Relaxed structures: Ti8C5

Biaxial strain was applied to Ti8C5 in the (0001) plane. Positive strain is tensile. The atoms and the rest of the lattice relaxed, so that the only stress is the imposed one.

Ti8C5 (R-3m), relaxed in LDA (CP2K):
{"group": "R-3m", "cell": {"a": 6.022, "c": 14.598}, "sites": [["C", "3a", 0, 0, 0], ["C", "3b", 0, 0, 0.5], ["C", "9d", 0, 0.5, 0.5], ["Ti", "6c", 0, 0, 0.2451], ["Ti", "18h", 0.0086, 0.5043, 0.754]]}

Ti8C5 (R-3m), -1.2% biaxial strain in the (0001) plane, relaxed in PBE (GPAW):
{"group": "R-3m", "cell": {"a": 6.061, "c": 14.968}, "sites": [["C", "3a", 0, 0, 0], ["C", "3b", 0, 0, 0.5], ["C", "9d", 0, 0.5, 0.5], ["Ti", "6c", 0, 0, 0.2445], ["Ti", "18h", 0.0079, 0.504, 0.754]]}

Ti8C5 (R-3m), -2.4% biaxial strain in the (0001) plane, relaxed in PBE (GPAW):
{"group": "R-3m", "cell": {"a": 5.987, "c": 15.067}, "sites": [["C", "3a", 0, 0, 0], ["C", "3b", 0, 0, 0.5], ["C", "9d", 0, 0.5, 0.5], ["Ti", "6c", 0, 0, 0.2444], ["Ti", "18h", 0.0068, 0.5034, 0.7538]]}

Ti8C5 (R-3m), -3.6% biaxial strain in the (0001) plane, relaxed in PBE (GPAW):
{"group": "R-3m", "cell": {"a": 5.914, "c": 15.169}, "sites": [["C", "3a", 0, 0, 0], ["C", "3b", 0, 0, 0.5], ["C", "9d", 0, 0.5, 0.5], ["Ti", "6c", 0, 0, 0.2445], ["Ti", "18h", 0.0058, 0.5029, 0.7536]]}

Ti8C5 (R-3m), -3.6% biaxial strain in the (0001) plane, relaxed in LDA (CP2K):
{"group": "R-3m", "cell": {"a": 5.805, "c": 14.915}, "sites": [["C", "3a", 0, 0, 0], ["C", "3b", 0, 0, 0.5], ["C", "9d", 0, 0.5, 0.5], ["Ti", "6c", 0, 0, 0.245], ["Ti", "18h", 0.0052, 0.5026, 0.7534]]}

Ti8C5 (R-3m), -3.6% biaxial strain in the (0001) plane, other dimensions held, relaxed in PBE (GPAW):
{"group": "R-3m", "cell": {"a": 5.914, "c": 14.869}, "sites": [["C", "3a", 0, 0, 0], ["C", "3b", 0, 0, 0.5], ["C", "9d", 0, 0.5, 0.5], ["Ti", "6c", 0, 0, 0.2457], ["Ti", "18h", 0.0054, 0.5027, 0.753]]}
